Monoclinic TaWS4 from first principles

This crystal was built from NbWS4 (Cm; itself made from WS2 by substitution) by replacing Nb by Ta.

Structure relaxed by PBE+D3(BJ) in the program GPAW.

Computing times, on virtual CPUs of a shared server
Method | k-points | One run
PBE+D3(BJ) (GPAW) | 11×6×11 | 5.1 min on 8 CPUs
r2SCAN+rVV10 (VASP) | 11×6×11 | not given
One run is the wall time to compute the 6-atom cell from scratch, at fixed geometry with those k-points, plus any analysis of its bands, orbitals and charges, which differs between methods.

The density of states is a broadened average over interpolated bands, and can be 20% or more from the value at the Fermi level itself. The formation energy's elemental references include the S8 molecule.

{"space_group": "Cm (No. 8)", "abc_angstrom": [11.978, 3.233, 5.616], "angles": [90, 99.03, 90], "sites": [["S", "2a", 0.8682, 0, 0.2936], ["S", "2a", 0.1297, 0, 0.3811], ["S", "2a", 0.3659, 0, 0.7843], ["S", "2a", 0.6319, 0, 0.8735], ["Ta", "2a", 0.9991, 0, 0.9966], ["W", "2a", 0.4991, 0, 0.5021]]}

Method | Formation energy (eV/atom) | Volume per atom (Å³) | Density of states at E_F (states/eV per atom)
PBE+D3(BJ) | −1.069 | 17.90 | 0.41

It has no band gap in PBE+D3(BJ), and the states at the Fermi level are mainly W d, Ta d and S p.